Relaxed structures: MgZnO2

In MgZnO2, every O atom was replaced by Se or Te. Each began in the structure of MgZnO2, and the atoms and the lattice relaxed within its symmetry.

MgZnO2 (P3m1), relaxed in PBE (VASP):
{"group": "P3m1", "cell": {"a": 3.298, "c": 10.435}, "sites": [["Mg", "1a", 0, 0, 0.9963], ["Mg", "1b", "1/3", "2/3", 0.7481], ["O", "1a", 0, 0, 0.1883], ["O", "1a", 0, 0, 0.695], ["O", "1b", "1/3", "2/3", 0.4426], ["O", "1b", "1/3", "2/3", 0.9394], ["Zn", "1a", 0, 0, 0.502], ["Zn", "1b", "1/3", "2/3", 0.249]]}

MgZnO2 (P3m1), relaxed in rSCAN (GPAW):
{"group": "P3m1", "cell": {"a": 3.255, "c": 10.272}, "sites": [["Mg", "1a", 0, 0, 0.9971], ["Mg", "1b", "1/3", "2/3", 0.7473], ["O", "1a", 0, 0, 0.1901], ["O", "1a", 0, 0, 0.6935], ["O", "1b", "1/3", "2/3", 0.4428], ["O", "1b", "1/3", "2/3", 0.9398], ["Zn", "1a", 0, 0, 0.5006], ["Zn", "1b", "1/3", "2/3", 0.2495]]}

MgZnSe2 (P3m1), relaxed in PBE (VASP):
{"group": "P3m1", "cell": {"a": 4.144, "c": 13.591}, "sites": [["Mg", "1a", 0, 0, 0.0053], ["Mg", "1b", "1/3", "2/3", 0.7469], ["Se", "1a", 0, 0, 0.1971], ["Se", "1a", 0, 0, 0.6805], ["Se", "1b", "1/3", "2/3", 0.4394], ["Se", "1b", "1/3", "2/3", 0.9378], ["Zn", "1a", 0, 0, 0.4975], ["Zn", "1b", "1/3", "2/3", 0.256]]}

MgZnSe2 (P3m1), relaxed in rSCAN (GPAW):
{"group": "P3m1", "cell": {"a": 4.094, "c": 13.462}, "sites": [["Mg", "1a", 0, 0, 0.0063], ["Mg", "1b", "1/3", "2/3", 0.7465], ["Se", "1a", 0, 0, 0.1982], ["Se", "1a", 0, 0, 0.679], ["Se", "1b", "1/3", "2/3", 0.4393], ["Se", "1b", "1/3", "2/3", 0.9376], ["Zn", "1a", 0, 0, 0.4968], ["Zn", "1b", "1/3", "2/3", 0.2568]]}

MgZnTe2 (P3m1), relaxed in PBE (VASP):
{"group": "P3m1", "cell": {"a": 4.471, "c": 14.778}, "sites": [["Mg", "1a", 0, 0, 0.0072], ["Mg", "1b", "1/3", "2/3", 0.7471], ["Te", "1a", 0, 0, 0.1984], ["Te", "1a", 0, 0, 0.6781], ["Te", "1b", "1/3", "2/3", 0.4388], ["Te", "1b", "1/3", "2/3", 0.9375], ["Zn", "1a", 0, 0, 0.4965], ["Zn", "1b", "1/3", "2/3", 0.2569]]}
